Relaxed structures: Ca2LaSe3

In Ca2LaSe3, a fraction x of the La atoms was replaced by Y. Every composition used one cell of 12 atoms with 2 of these sites, and the atoms and the lattice relaxed.

Ca2LaSe3 (C2/m), relaxed in r2SCAN (our DFT code):
{"group": "C2/m", "cell": {"a": 7.294, "b": 4.213, "c": 10.491, "beta": 90.01}, "sites": [["Ca", "4i", 0.1667, 0.5, 0.3386], ["La", "2a", 0, 0, 0], ["Se", "2c", 0, 0, 0.5], ["Se", "4i", 0.1668, 0.5, 0.8229]]}

Ca2LaSe3 (C2/m), relaxed in PBEsol (our DFT code):
{"group": "C2/m", "cell": {"a": 7.204, "b": 4.16, "c": 10.351, "beta": 90.0}, "sites": [["Ca", "4i", 0.1667, 0.5, 0.3384], ["La", "2a", 0, 0, 0], ["Se", "2c", 0, 0, 0.5], ["Se", "4i", 0.1667, 0.5, 0.8234]]}

Ca2LaSe3 (C2/m), relaxed in N12 (VASP):
{"group": "C2/m", "cell": {"a": 7.214, "b": 4.166, "c": 10.373, "beta": 90.0}, "sites": [["Ca", "4i", 0.1667, 0.5, 0.3388], ["La", "2a", 0, 0, 0], ["Se", "2c", 0, 0, 0.5], ["Se", "4i", 0.1667, 0.5, 0.8228]]}

Ca2LaSe3 (C2/m), relaxed in HSE06 (our DFT code):
{"group": "C2/m", "cell": {"a": 7.281, "b": 4.206, "c": 10.494, "beta": 90.01}, "sites": [["Ca", "4i", 0.1667, 0.5, 0.3379], ["La", "2a", 0, 0, 0], ["Se", "2c", 0, 0, 0.5], ["Se", "4i", 0.1668, 0.5, 0.8236]]}

Ca4LaYSe6 (C2/m), relaxed in PBEsol (our DFT code):
{"group": "C2/m", "cell": {"a": 21.646, "b": 4.118, "c": 7.147, "beta": 109.21}, "sites": [["Ca", "4i", 0.1661, 0, 0.4986], ["Ca", "4i", 0.1695, 0.5, 0.0038], ["La", "2d", 0, 0.5, 0.5], ["Se", "4i", 0.0833, 0.5, 0.2397], ["Se", "4i", 0.0864, 0, 0.7641], ["Se", "4i", 0.249, 0.5, 0.745], ["Y", "2a", 0, 0, 0]]}

Ca4LaYSe6 (C2/m), relaxed in N12 (VASP):
{"group": "C2/m", "cell": {"a": 21.673, "b": 4.12, "c": 7.145, "beta": 109.2}, "sites": [["Ca", "4i", 0.1662, 0, 0.4979], ["Ca", "4i", 0.1696, 0.5, 0.0043], ["La", "2d", 0, 0.5, 0.5], ["Se", "4i", 0.0834, 0.5, 0.2395], ["Se", "4i", 0.0867, 0, 0.7646], ["Se", "4i", 0.2489, 0.5, 0.745], ["Y", "2a", 0, 0, 0]]}

Ca4LaYSe6 (C2/m), relaxed in HSE06 (our DFT code):
{"group": "C2/m", "cell": {"a": 21.917, "b": 4.162, "c": 7.226, "beta": 109.15}, "sites": [["Ca", "4i", 0.1659, 0, 0.4988], ["Ca", "4i", 0.1691, 0.5, 0.0031], ["La", "2d", 0, 0.5, 0.5], ["Se", "4i", 0.083, 0.5, 0.2388], ["Se", "4i", 0.0863, 0, 0.7647], ["Se", "4i", 0.249, 0.5, 0.7449], ["Y", "2a", 0, 0, 0]]}

Ca2YSe3 (C2/m), relaxed in r2SCAN (our DFT code):
{"group": "C2/m", "cell": {"a": 7.147, "b": 4.127, "c": 10.23, "beta": 90.01}, "sites": [["Ca", "4i", 0.1667, 0.5, 0.3328], ["Se", "2c", 0, 0, 0.5], ["Se", "4i", 0.1668, 0.5, 0.837], ["Y", "2a", 0, 0, 0]]}

Ca2YSe3 (C2/m), relaxed in PBEsol (our DFT code):
{"group": "C2/m", "cell": {"a": 7.06, "b": 4.076, "c": 10.115, "beta": 90.01}, "sites": [["Ca", "4i", 0.1667, 0.5, 0.3326], ["Se", "2c", 0, 0, 0.5], ["Se", "4i", 0.1668, 0.5, 0.8369], ["Y", "2a", 0, 0, 0]]}

Ca2YSe3 (C2/m), relaxed in N12 (VASP):
{"group": "C2/m", "cell": {"a": 7.051, "b": 4.072, "c": 10.118, "beta": 90.01}, "sites": [["Ca", "4i", 0.1668, 0.5, 0.3325], ["Se", "2c", 0, 0, 0.5], ["Se", "4i", 0.1668, 0.5, 0.8368], ["Y", "2a", 0, 0, 0]]}

Ca2YSe3 (C2/m), relaxed in HSE06 (our DFT code):
{"group": "C2/m", "cell": {"a": 7.136, "b": 4.121, "c": 10.236, "beta": 90.02}, "sites": [["Ca", "4i", 0.1667, 0.5, 0.3322], ["Se", "2c", 0, 0, 0.5], ["Se", "4i", 0.1668, 0.5, 0.8375], ["Y", "2a", 0, 0, 0]]}
